Relaxed structures: Sc2O2Se

One point defect at a time was put into Sc2O2Se: O vacancy; Se vacancy; Se interstitial. The perfect cell has 25 atoms. Its lattice was held, and the atoms relaxed.

A neutral O vacancy in Sc2O2Se (I4/mmm), 25-atom cell, relaxed in PBEsol:
{"group": "I-4", "cell": {"a": 8.013, "c": 11.22}, "sites": [["O", "2d", 0, 0.5, 0.75], ["O", "8g", 0.0956, 0.8019, 0.7531], ["O", "8g", 0.0991, 0.7897, 0.2506], ["Sc", "4e", 0, 0, 0.3379], ["Sc", "8g", 0.0973, 0.3004, 0.1547], ["Sc", "8g", 0.1059, 0.3009, 0.8383], ["Se", "2a", 0, 0, 0], ["Se", "8g", 0.0894, 0.3027, 0.4965]]}

A neutral Se interstitial in Sc2O2Se (I4/mmm), 25-atom cell, relaxed in PBEsol:
26
Lattice="-5.3755 1.7918 5.6102 -1.7918 -5.3755 5.6102 1.7918 5.3755 5.6102" pbc="T T T"
O -1.825 0.068 2.772
O -0.005 1.858 2.901
Sc -0.072 0.02 3.802
Se -1.872 -4.824 5.61
Se -1.789 -1.584 5.61
Se -1.865 1.729 5.61
Sc -0.072 0.02 7.418
Sc -3.576 0.114 7.421
Sc -3.619 3.652 7.407
Sc -3.554 -3.531 7.456
Sc -0.097 3.668 7.45
O -3.645 -1.722 8.327
O -0.005 1.858 8.32
O -1.825 0.068 8.449
O -3.617 1.855 8.37
O -5.41 0.073 8.459
O -1.854 3.654 8.504
Sc -5.411 -1.723 9.424
Sc -1.889 -1.708 9.38
Sc -1.762 1.845 9.375
Sc -1.785 5.489 9.41
Se -3.596 -0.412 11.22
Se -3.591 2.458 11.22
Se -3.64 4.856 11.22
O -5.41 0.073 13.981
O -3.617 1.855 14.07
